Relaxed structures: ZrTiCu2Si4

One point defect at a time was put into ZrTiCu2Si4: Zr vacancy; Cu-on-Zr antisite; Si interstitial. The perfect cell has 32 atoms. Its lattice was held, and the atoms relaxed.

A neutral Zr vacancy in ZrTiCu2Si4 (P4mm), 32-atom cell, relaxed in r2SCAN:
{"group": "I4mm", "cell": {"a": 7.261, "c": 17.619}, "sites": [["Cu", "8d", 0, 0.2511, 0.8586], ["Cu", "8d", 0, 0.2529, 0.3614], ["Si", "2a", 0, 0, 0.275], ["Si", "2a", 0, 0, 0.7689], ["Si", "4b", 0, 0.5, 0.2671], ["Si", "8c", 0.2405, 0.2405, 0.9482], ["Si", "8d", 0, 0.2492, 0.6222], ["Si", "8d", 0, 0.2499, 0.1202], ["Ti", "8c", 0.2484, 0.2484, 0.2333], ["Zr", "2a", 0, 0, 0.5005], ["Zr", "4b", 0, 0.5, 0.4996]]}

A neutral Zr vacancy in ZrTiCu2Si4 (P4mm), 32-atom cell, relaxed in PBEsol:
{"group": "I4mm", "cell": {"a": 7.236, "c": 17.396}, "sites": [["Cu", "8d", 0, 0.2507, 0.8587], ["Cu", "8d", 0, 0.2533, 0.3624], ["Si", "2a", 0, 0, 0.2745], ["Si", "2a", 0, 0, 0.7671], ["Si", "4b", 0, 0.5, 0.266], ["Si", "8c", 0.2382, 0.2382, 0.9516], ["Si", "8d", 0, 0.2489, 0.1184], ["Si", "8d", 0, 0.2494, 0.6215], ["Ti", "8c", 0.2477, 0.2477, 0.2328], ["Zr", "2a", 0, 0, 0.4994], ["Zr", "4b", 0, 0.5, 0.4991]]}

A neutral Cu-on-Zr antisite in ZrTiCu2Si4 (P4mm), 32-atom cell, relaxed in r2SCAN:
{"group": "I4mm", "cell": {"a": 7.261, "c": 17.619}, "sites": [["Cu", "2a", 0, 0, 0.0253], ["Cu", "8d", 0, 0.2513, 0.8569], ["Cu", "8d", 0, 0.2534, 0.3597], ["Si", "2a", 0, 0, 0.2742], ["Si", "2a", 0, 0, 0.7682], ["Si", "4b", 0, 0.5, 0.2654], ["Si", "8c", 0.2432, 0.2432, 0.9455], ["Si", "8d", 0, 0.2481, 0.6209], ["Si", "8d", 0, 0.2548, 0.1233], ["Ti", "8c", 0.2492, 0.2492, 0.2325], ["Zr", "2a", 0, 0, 0.4999], ["Zr", "4b", 0, 0.5, 0.4996]]}

A neutral Cu-on-Zr antisite in ZrTiCu2Si4 (P4mm), 32-atom cell, relaxed in PBEsol:
{"group": "I4mm", "cell": {"a": 7.236, "c": 17.396}, "sites": [["Cu", "2a", 0, 0, 0.0162], ["Cu", "8d", 0, 0.2505, 0.8576], ["Cu", "8d", 0, 0.2543, 0.3609], ["Si", "2a", 0, 0, 0.2741], ["Si", "2a", 0, 0, 0.7664], ["Si", "4b", 0, 0.5, 0.2646], ["Si", "8c", 0.2422, 0.2422, 0.9489], ["Si", "8d", 0, 0.2483, 0.6208], ["Si", "8d", 0, 0.2535, 0.1216], ["Ti", "8c", 0.2482, 0.2482, 0.2323], ["Zr", "2a", 0, 0, 0.4995], ["Zr", "4b", 0, 0.5, 0.4993]]}

A neutral Si interstitial in ZrTiCu2Si4 (P4mm), 32-atom cell, relaxed in r2SCAN:
{"group": "I4mm", "cell": {"a": 7.261, "c": 17.619}, "sites": [["Cu", "8d", 0, 0.2474, 0.1105], ["Cu", "8d", 0, 0.2584, 0.6074], ["Si", "2a", 0, 0, 0.1985], ["Si", "2a", 0, 0, 0.6798], ["Si", "2a", 0, 0, 0.8093], ["Si", "4b", 0, 0.5, 0.1981], ["Si", "8c", 0.2485, 0.2485, 0.0206], ["Si", "8d", 0, 0.2453, 0.3718], ["Si", "8d", 0, 0.2766, 0.8767], ["Ti", "2a", 0, 0, 0.4829], ["Ti", "2a", 0, 0, 0.9793], ["Ti", "4b", 0, 0.5, 0.4861], ["Zr", "8c", 0.2481, 0.2481, 0.7507]]}

A neutral Si interstitial in ZrTiCu2Si4 (P4mm), 32-atom cell, relaxed in PBEsol:
{"group": "I4mm", "cell": {"a": 7.236, "c": 17.396}, "sites": [["Cu", "8d", 0, 0.2468, 0.111], ["Cu", "8d", 0, 0.2601, 0.6073], ["Si", "2a", 0, 0, 0.201], ["Si", "2a", 0, 0, 0.6786], ["Si", "2a", 0, 0, 0.8094], ["Si", "4b", 0, 0.5, 0.2], ["Si", "8c", 0.2483, 0.2483, 0.0193], ["Si", "8d", 0, 0.2445, 0.3715], ["Si", "8d", 0, 0.2776, 0.8766], ["Ti", "2a", 0, 0, 0.4833], ["Ti", "2a", 0, 0, 0.9794], ["Ti", "4b", 0, 0.5, 0.4863], ["Zr", "8c", 0.2474, 0.2474, 0.7504]]}
